Relaxed structures: WSSe

In a sheet of WSSe, one S atom in 12 was replaced by Cl or Bi. All runs used one cell of 36 atoms, in which the atoms and the in-plane lattice relaxed.

Cl substituting for S in a sheet of WSSe, 1 in 12, relaxed in PBE (VASP):
36
Lattice="9.783 -5.6482 0 0 11.2964 0 0 0 16.2621" pbc="T T F"
Se 8.151 -4.7 6.495
Se 6.513 -1.877 6.509
Se 9.776 -1.885 6.495
Se 4.893 0.948 6.495
Se 8.152 0.941 6.508
Se 3.267 3.764 6.495
Se 6.531 3.771 6.509
Se 1.63 6.579 6.509
Se 4.891 6.59 6.508
Se 0.005 9.409 6.495
Se 3.256 9.409 6.495
Se 1.63 0.941 6.569
W 6.533 -3.762 8.219
W 9.726 -3.733 8.219
W 8.156 -0.953 8.219
W 4.872 -0.93 8.217
W 3.318 1.916 8.219
W 6.511 1.886 8.219
W 1.63 4.684 8.217
W 4.888 4.695 8.219
W 8.172 4.718 8.217
W 0.008 7.539 8.219
W 3.253 7.539 8.219
W 1.63 10.289 8.219
S 6.51 -1.876 9.742
S 8.152 0.941 9.74
S 6.534 3.772 9.742
S 1.63 6.576 9.742
S 4.891 6.59 9.74
S 9.774 -1.871 9.761
Cl 1.63 0.941 9.827
S 4.907 0.943 9.761
S 3.27 3.778 9.761
S 9.777 3.751 9.761
S 8.137 6.592 9.761
S 3.267 9.4 9.761

Bi substituting for S in a sheet of WSSe, 1 in 12, spin-polarized, relaxed in PBE (VASP):
36
Lattice="9.7801 -5.6466 0 0 11.2931 0 0 0 16.2621" pbc="T T F"
Se 8.151 -4.703 6.486
Se 6.514 -1.878 6.486
Se 9.779 -1.884 6.486
Se 4.889 0.943 6.486
Se 8.15 0.941 6.479
Se 3.262 3.762 6.486
Se 6.527 3.768 6.486
Se 1.63 6.58 6.486
Se 4.89 6.588 6.479
Se 0.003 9.411 6.486
Se 3.257 9.411 6.486
Se 1.63 0.941 6.552
W 9.765 -3.756 8.215
W 4.884 -0.938 8.203
W 8.148 -0.937 8.196
W 3.275 1.891 8.215
W 6.525 1.882 8.196
W 9.778 1.878 8.196
W 1.63 4.699 8.203
W 4.892 4.71 8.196
W 8.156 4.709 8.203
W 3.263 7.525 8.196
W 6.515 7.528 8.196
W 1.63 10.334 8.215
S 6.518 -1.881 9.728
S 9.777 -1.87 9.738
S 4.902 0.937 9.738
S 8.15 0.941 9.732
S 3.263 3.777 9.738
S 6.523 3.766 9.728
S 9.771 3.756 9.738
S 1.63 6.585 9.728
S 4.89 6.588 9.732
S 8.138 6.584 9.738
S 3.27 9.402 9.738
Bi 1.63 0.941 10.411
